Magnetic moments of RbKCoO2 (P212121)

The starting structure is that of Rb2SnO2 (P212121), with Sn replaced by Co, and the Rb on one of its sites replaced by K.

VASP relaxed the atoms and the lattice in PBE+U, with PBE PAW potentials (O, K_sv, Co, Rb_sv), a 520 eV cutoff, Gaussian smearing of 0.05 eV, U = 3.32 eV on Co d and 4×3×2 k-points along the computed cell's own vectors. r2SCAN was run once at that geometry, with no U, from the same starting spins. The spins are collinear and spin–orbit coupling is left out, so no moment has an orbital part. An atom's moment is the part within a sphere round it, so the atoms' moments needn't add up to the cell's. In a test, such moments on V to Ni lay typically 0.2 to 0.4 μB from measured ordered moments. In a test, a search of spin orders like the one below ended with antiparallel spins for three in four known antiferromagnets, and with parallel ones for seven in eight ferromagnets.

Computing times, on virtual CPUs of a shared server
Method | k-points | Work | Runs | Total CPU time
PBE+U (VASP) | 4×3×2 | 1 cell of 20 atoms, relaxed | 8 | 3.4 h
r2SCAN (VASP) | 4×3×2 | 1 cell of 20 atoms, fixed geometry | 1 | 56 min
A total includes any relaxation, mostly from another method's geometry, and further runs for band edges, spin states, other properties or references, whose cells and meshes can differ.

The atoms moved far, or the cell changed much in shape, as it relaxed. So its bonds may not be those of the starting structure. The PBE+U formation energy is against the pure elements, each relaxed by the same method but with no U on Co. It includes the fitted corrections of Wang et al. (2021) that the Materials Project uses: −0.687 eV for each O and −1.638 eV for each Co. In a test on known compounds, such values lay typically 0.05 eV per atom from measured enthalpies, and over 0.18 in one case of ten. It doesn't show whether the crystal is stable against other compounds.

The crystal is orthorhombic (P212121). Its 20-atom cell in extended XYZ format, in Å:
20
Lattice="5.7398 0 0 0 6.9828 0 0 0 10.274" pbc="T T T"
O 0.997 5.311 0.701
O 2.979 4.37 4.205
O 0.109 6.104 6.069
O 1.873 1.672 5.838
O 2.761 0.879 0.932
O 4.743 1.82 4.436
O 3.867 5.163 9.573
O 5.63 2.613 9.342
K 0.031 3.541 6.802
K 2.839 3.442 1.665
K 2.901 6.934 3.472
K 5.709 0.049 8.609
Co 2.686 6.224 0.218
Co 3.054 2.733 4.919
Co 0.184 0.759 5.355
Co 5.556 4.25 10.056
Rb 0.1 4.496 3.651
Rb 2.77 2.487 8.788
Rb 5.64 1.004 1.486
Rb 2.97 5.978 6.623

Spin moments in μB, in the same order of atoms:
PBE+U: −0.06 0.18 −0.18 0.06 0.18 −0.06 0.06 −0.18 0.00 0.00 0.00 0.00 2.50 2.50 −2.50 −2.50 0.00 0.00 0.00 0.00
r2SCAN: −0.08 0.23 −0.23 0.08 0.23 −0.08 0.08 −0.23 0.00 0.00 0.00 0.00 2.42 2.42 −2.42 −2.42 0.00 0.00 0.00 0.00

Property | Method and value
Net spin moment of the 20-atom cell | PBE+U gives 0.00 μB, r2SCAN gives 0.00 μB
Formation energy | PBE+U gives −1.390 eV/atom
Volume | PBE+U gives 20.59 Å³ per atom

In PBE+U the state given has antiparallel spins that cancel, and a gap at the computed k-points. Its spins started with sizes of 4 μB on Co. The crystal was first relaxed from a start with parallel spins, and two other patterns of signs were then tried at that geometry. The lower lay 63 meV per atom of Co below the first state, so it was relaxed in its turn and is the one given. The first had parallel spins, with a net moment of 12.00 μB for this cell. An order that wasn't tried may lie lower. The relaxation kept the symmetry of the atoms and their starting spins. Any distortions of under 0.02 Å were then averaged out.